Monoclinic Pb2CdSnS4 from first principles

This crystal was derived from Pb2CdSnSe4 (P2/m) by replacing Se by S.

Method
Structure relaxed by r2SCAN in the program VASP. Also run on that structure: the hybrid HSE06 (VASP). Relaxed separately: PBEsol (VASP) and the machine-learned potential MACE-MPA-0.

Computing times, on virtual CPUs of a shared Intel Xeon server
Method | k-points | One run
r2SCAN (VASP) | 4×6×4 | 5.3 min on 1 CPU
PBEsol (VASP) | 4×6×4 | 2.7 min on 1 CPU
MS2 (VASP) | 4×6×4 | 3.7 min on 1 CPU
HSE06 (VASP) | 2×4×2 | 3.3 min on 4 CPUs
MACE-MPA-0 | n/a | under 1 s on 1 CPU
One run is the wall time to compute the 8-atom cell from scratch, at fixed geometry with those k-points, plus any analysis of its bands, orbitals and charges, which differs between methods. Semilocal runs correct the energies, forces and stresses of HSE06 (VASP) for a coarse k-mesh, and a single run's time leaves them out.

Spin-orbit coupling is left out of the properties listed below, though the crystal holds Pb. The formation energy's elemental references include the S8 molecule. The HSE06 k-mesh is coarse, which can put its gap about 0.1 eV off.

Structure
The crystal is monoclinic (P2/m). Its primitive cell in extended XYZ format, in Å:
8
Lattice="7.091 0 0.0015 0 4.0965 0 -2.3772 0 6.726" pbc="T T T"
S -0.064 0 4.909
S 4.778 0 1.819
S 1.131 2.048 1.776
S 3.583 2.048 4.952
Cd -1.189 2.048 3.363
Sn 2.357 0 3.364
Pb 0 0 0
Pb 3.545 2.048 0.001

Cd has 6 S at 2.80 to 2.81 Å; Sn has 6 S at 2.87 Å; Pb has 6 S at 2.94 to 3.00 Å.

Stability
At 0 K, MACE-MPA-0 finds no imaginary vibration in a supercell of 16 atoms.

Properties
Band gap (eV): r2SCAN gives 0.00, HSE06 gives 0.15, PBEsol gives 0.00
Formation energy (eV/atom): r2SCAN gives −0.593, PBEsol gives −0.506, MACE-MPA-0 gives −0.482
Volume per atom (Å³): r2SCAN gives 24.42, PBEsol gives 23.61, MACE-MPA-0 gives 24.84
Bulk modulus (GPa): MACE-MPA-0 gives 53

It has no band gap in r2SCAN. The hybrid r2SCANh in the program VASP has no result, as it ends with partly filled bands, in which exact exchange at long range can trap a run.